Relaxed structures: NiAl

The outermost plane of Al on both faces of a (110) film of NiAl was replaced by Fe, Ge or Pt. The film has 14 atoms in its cell. They relaxed, at the in-plane lattice that an earlier step gave it.

A (110) film of NiAl, about 14 Å thick, relaxed in PBEsol (VASP):
14
Lattice="2.8619 0 0 0 4.0473 0 0 0 25.1421" pbc="T T F"
Al 1.431 0 6.412
Ni 0 2.024 6.601
Ni 0 0 8.538
Al 1.431 2.024 8.517
Ni 0 2.024 10.534
Al 1.431 0 10.551
Ni 0 0 12.571
Al 1.431 2.024 12.571
Al 1.431 0 14.591
Ni 0 2.024 14.608
Ni 0 0 16.604
Al 1.431 2.024 16.625
Ni 0 2.024 18.541
Al 1.431 0 18.73

A (110) film of NiAl, about 14 Å thick, with Fe for the outermost Al, spin-polarized, relaxed in PBEsol (VASP):
14
Lattice="2.8619 0 0 0 4.0473 0 0 0 25.317" pbc="T T F"
Fe 1.431 0 6.584
Ni 0 2.024 6.717
Ni 0 0 8.58
Al 1.431 2.024 8.621
Al 1.431 0 10.632
Ni 0 2.024 10.631
Ni 0 0 12.659
Al 1.431 2.024 12.659
Al 1.431 0 14.685
Ni 0 2.024 14.686
Ni 0 0 16.737
Al 1.431 2.024 16.696
Ni 0 2.024 18.601
Fe 1.431 0 18.733

A (110) film of NiAl, about 14 Å thick, with Ge for the outermost Al, relaxed in PBEsol (VASP):
14
Lattice="2.8619 0 0 0 4.0473 0 0 0 25.317" pbc="T T F"
Ge 1.431 0 6.489
Ni 0 2.024 6.662
Ni 0 0 8.584
Al 1.431 2.024 8.628
Al 1.431 0 10.626
Ni 0 2.024 10.65
Ni 0 0 12.659
Al 1.431 2.024 12.659
Al 1.431 0 14.691
Ni 0 2.024 14.667
Ni 0 0 16.734
Al 1.431 2.024 16.689
Ni 0 2.024 18.655
Ge 1.431 0 18.828

A (110) film of NiAl, about 14 Å thick, with Pt for the outermost Al, relaxed in PBEsol (VASP):
14
Lattice="2.8619 0 0 0 4.0473 0 0 0 25.317" pbc="T T F"
Ni 0 2.024 6.516
Pt 1.431 0 6.63
Al 1.431 2.024 8.467
Ni 0 0 8.766
Ni 0 2.024 10.558
Al 1.431 0 10.672
Ni 0 0 12.659
Al 1.431 2.024 12.659
Al 1.431 0 14.645
Ni 0 2.024 14.759
Ni 0 0 16.551
Al 1.431 2.024 16.851
Pt 1.431 0 18.687
Ni 0 2.024 18.801
